Trigonal Pt2NiRu3 from first principles

This crystal was built from Pt2NiAl3 (R3m; itself made from PtAl2 by substitution) by replacing Al by Ru.

Method
Our DFT code relaxed the cell in r2SCAN, with our DFT code's soft PAW datasets, plane waves to 500 eV, Gaussian smearing of 0.1 eV. A copy was also relaxed with the hybrid HSE06 (our DFT code), PBEsol (our DFT code) and the machine-learned potential PET-OMat-S.

Computing times, on virtual CPUs of a shared AMD EPYC server
Method | k-points | One run
r2SCAN (our DFT code) | 10×10×10 | 2.1 min on 1 CPU
r2SCAN (VASP) | 10×10×10 | not given
PBEsol (our DFT code) | 10×10×10 | 87 s on 1 CPU
rMGGAC (VASP) | 10×10×10 | not given
r2SCAN+rVV10 (our DFT code) | 10×10×10 | 75 s on 1 CPU
HSE06 (our DFT code) | 8×8×8 | 75 s on 8 CPUs
PET-OMat-S | n/a | under 1 s on 1 CPU
One run is the wall time to compute the 6-atom cell from scratch, at fixed geometry with those k-points, plus any analysis of its bands, orbitals and charges, which differs between methods.

A machine-learned potential finds that this structure, once disturbed, distorts and gains at least 519 meV per atom. The properties listed below are for a state with no moment on Ni. HSE06 tends to make a metal's bands too wide and its moments too large, so a GGA is often nearer to measurement. The density of states is a broadened average over interpolated bands, and can be 20% or more from the value at the Fermi level itself.

Structure
The crystal is trigonal, R3m (No. 160, hexagonal axes), with a = 3.777 Å, c = 23.742 Å. Its sites are Ru 3a (0, 0, 0.6045), 3a (0, 0, 0.8949), 3a (0, 0, 0.3899); Ni 3a (0, 0, 0.1105); Pt 3a (0, 0, 0.0039), 3a (0, 0, 0.4962).

Properties
Property | r2SCAN | HSE06 | PBEsol | PET-OMat-S
Formation energy (eV/atom) | 0.545 | 0.663 | 0.628 | 0.560
Volume per atom (Å³) | 16.30 | 16.04 | 16.04 | 16.64
Density of states at E_F (states/eV per atom) | 1.15 | 0.79 | 1.20 | n/a

It has no band gap in r2SCAN, and the states at the Fermi level are mainly Ru d and Ni d. It has none in HSE06 either.

Stability
At 0 K, PET-OMat-S finds it unstable against strain. In r2SCAN it is unstable against its elements.